Relaxed structures: Zr3NO

Films of Zr3NO with (0001) faces were cut to different thicknesses. Each has the bulk's composition, and bare surfaces. The in-plane lattice was held at the bulk's, and all atoms relaxed.

The (0001) surface of Zr3NO (R-3), 5.2 Å film, relaxed in r2SCAN:
10
Lattice="5.6414 0 0 -2.8207 4.8856 0 0 0 18.026" pbc="T T F"
O 0 3.257 6.815
Zr -0.921 1.661 7.792
Zr 1.843 3.257 7.792
Zr -0.921 4.853 7.792
N 0 0 9.013
N 2.821 1.629 9.013
Zr 0.921 1.661 10.234
Zr -1.843 3.257 10.234
Zr 0.921 4.853 10.234
O 0 3.257 11.211

The (0001) surface of Zr3NO (R-3), 5.2 Å film, relaxed in PBEsol:
10
Lattice="5.5861 0 0 -2.7931 4.8377 0 0 0 18.026" pbc="T T F"
O 0 3.225 6.82
Zr -0.917 1.637 7.797
Zr 1.833 3.225 7.797
Zr -0.917 4.813 7.797
N 0 0 9.013
N 2.793 1.613 9.013
Zr 0.917 1.637 10.229
Zr -1.833 3.225 10.229
Zr 0.917 4.813 10.229
O 0 3.225 11.206

The (0001) surface of Zr3NO (R-3), 10.4 Å film, relaxed in r2SCAN:
20
Lattice="5.6414 0 0 -2.8207 4.8856 0 0 0 23.2286" pbc="T T F"
O 0 3.257 6.77
Zr -0.927 1.659 7.73
Zr 1.847 3.253 7.73
Zr -0.92 4.859 7.73
N 0 0 8.967
N 2.821 1.629 9.058
Zr 3.797 0.024 10.254
Zr 0.943 1.585 10.254
Zr 3.722 3.276 10.254
O 0 3.257 11.52
O 0 0 11.708
Zr -0.943 1.672 12.974
Zr 1.844 3.233 12.974
Zr -0.902 4.866 12.974
N 2.821 1.629 14.17
N 0 3.257 14.262
Zr 3.794 0.004 15.499
Zr 0.927 1.598 15.499
Zr 3.741 3.284 15.499
O 0 0 16.459

The (0001) surface of Zr3NO (R-3), 10.4 Å film, relaxed in PBEsol:
20
Lattice="5.5861 0 0 -2.7931 4.8377 0 0 0 23.2286" pbc="T T F"
O 0 3.225 6.796
Zr -0.924 1.635 7.755
Zr 1.839 3.22 7.755
Zr -0.916 4.82 7.755
N 0 0 8.988
N 2.793 1.613 9.075
Zr 3.762 0.024 10.271
Zr 0.933 1.568 10.271
Zr 3.684 3.246 10.271
O 0 3.225 11.514
O 0 0 11.715
Zr -0.933 1.657 12.957
Zr 1.825 3.201 12.957
Zr -0.891 4.817 12.957
N 2.793 1.613 14.154
N 0 3.225 14.24
Zr 3.747 0.005 15.473
Zr 0.924 1.591 15.473
Zr 3.709 3.242 15.473
O 0 0 16.433

The (0001) surface of Zr3NO (R-3), 15.6 Å film, relaxed in r2SCAN:
30
Lattice="5.6414 0 0 -2.8207 4.8856 0 0 0 28.4312" pbc="T T F"
O 0 3.257 6.769
Zr -0.929 1.656 7.715
Zr 1.851 3.253 7.715
Zr -0.922 4.862 7.715
N 0 0 8.95
N 2.821 1.629 9.047
Zr 3.795 0.024 10.245
Zr 0.944 1.587 10.245
Zr 3.723 3.275 10.245
O 0 3.257 11.512
O 0 0 11.684
Zr -0.94 1.662 12.945
Zr 1.851 3.241 12.945
Zr -0.911 4.869 12.945
N 2.821 1.629 14.152
N 0 3.257 14.279
Zr 3.732 0.017 15.486
Zr 0.969 1.645 15.486
Zr 3.761 3.223 15.486
O 0 0 16.747
O 2.821 1.629 16.919
Zr -0.902 1.611 18.186
Zr 1.877 3.299 18.186
Zr -0.974 4.861 18.186
N 0 3.257 19.384
N 0 0 19.481
Zr 3.742 0.024 20.717
Zr 0.97 1.633 20.717
Zr 3.75 3.229 20.717
O 2.821 1.629 21.662

The (0001) surface of Zr3NO (R-3), 15.6 Å film, relaxed in PBEsol:
30
Lattice="5.5861 0 0 -2.7931 4.8377 0 0 0 28.4312" pbc="T T F"
O 0 3.225 6.808
Zr -0.925 1.633 7.757
Zr 1.842 3.22 7.757
Zr -0.916 4.823 7.757
N 0 0 8.99
N 2.793 1.613 9.079
Zr 3.76 0.025 10.279
Zr 0.934 1.569 10.279
Zr 3.685 3.244 10.279
O 0 3.225 11.526
O 0 0 11.708
Zr -0.928 1.648 12.948
Zr 1.83 3.21 12.948
Zr -0.902 4.817 12.948
N 2.793 1.613 14.152
N 0 3.225 14.279
Zr 3.695 0.02 15.483
Zr 0.963 1.628 15.483
Zr 3.721 3.19 15.483
O 0 0 16.723
O 2.793 1.613 16.905
Zr -0.892 1.594 18.152
Zr 1.859 3.269 18.152
Zr -0.967 4.813 18.152
N 0 0 19.442
N 0 3.225 19.352
Zr 3.709 0.015 20.674
Zr 0.951 1.618 20.674
Zr 3.718 3.205 20.674
O 2.793 1.613 21.623

The (0001) surface of Zr3NO (R-3), 20.8 Å film, relaxed in r2SCAN:
40
Lattice="5.6414 0 0 -2.8207 4.8856 0 0 0 33.6338" pbc="T T F"
O 0 3.257 6.75
Zr -0.929 1.657 7.698
Zr 1.85 3.252 7.698
Zr -0.921 4.862 7.698
N 0 0 8.934
N 2.821 1.629 9.031
Zr 3.796 0.025 10.233
Zr 0.944 1.586 10.233
Zr 3.722 3.275 10.233
O 0 3.257 11.498
O 0 0 11.669
Zr -0.941 1.663 12.926
Zr 1.851 3.239 12.926
Zr -0.91 4.869 12.926
N 2.821 1.629 14.139
N 0 3.257 14.265
Zr 3.732 0.018 15.476
Zr 0.97 1.644 15.476
Zr 3.76 3.224 15.476
O 0 0 16.735
O 2.821 1.629 16.899
Zr -0.912 1.611 18.158
Zr 1.881 3.29 18.158
Zr -0.97 4.87 18.158
N 0 3.257 19.369
N 0 0 19.495
Zr 0.91 1.645 20.708
Zr -1.851 3.275 20.708
Zr 0.941 4.851 20.708
O 2.821 1.629 21.965
O 0 3.257 22.136
Zr 1.876 0.042 23.401
Zr 4.666 1.604 23.401
Zr 1.919 3.239 23.401
N 0 0 24.603
N 2.821 1.629 24.699
Zr 0.921 1.652 25.936
Zr -1.85 3.262 25.936
Zr 0.929 4.857 25.936
O 0 3.257 26.883

The (0001) surface of Zr3NO (R-3), 20.8 Å film, relaxed in PBEsol:
40
Lattice="5.5861 0 0 -2.7931 4.8377 0 0 0 33.6338" pbc="T T F"
O 0 3.225 6.809
Zr -0.926 1.633 7.759
Zr 1.841 3.219 7.759
Zr -0.916 4.823 7.759
N 0 0 8.992
N 2.793 1.613 9.081
Zr 3.761 0.025 10.283
Zr 0.934 1.568 10.283
Zr 3.684 3.244 10.283
O 0 3.225 11.528
O 0 0 11.711
Zr -0.93 1.649 12.946
Zr 1.83 3.208 12.946
Zr -0.9 4.818 12.946
N 2.793 1.613 14.158
N 0 3.225 14.281
Zr 3.694 0.02 15.491
Zr 0.963 1.628 15.491
Zr 3.722 3.189 15.491
O 0 0 16.731
O 2.793 1.613 16.903
Zr -0.901 1.592 18.143
Zr 1.865 3.261 18.143
Zr -0.963 4.822 18.143
N 0 3.225 19.353
N 0 0 19.476
Zr 0.9 1.632 20.688
Zr -1.83 3.242 20.688
Zr 0.93 4.801 20.688
O 2.793 1.613 21.923
O 0 3.225 22.106
Zr 1.859 0.044 23.351
Zr 4.618 1.587 23.351
Zr 1.902 3.206 23.351
N 0 0 24.552
N 2.793 1.613 24.642
Zr 0.916 1.627 25.875
Zr -1.841 3.231 25.875
Zr 0.926 4.817 25.875
O 0 3.225 26.825
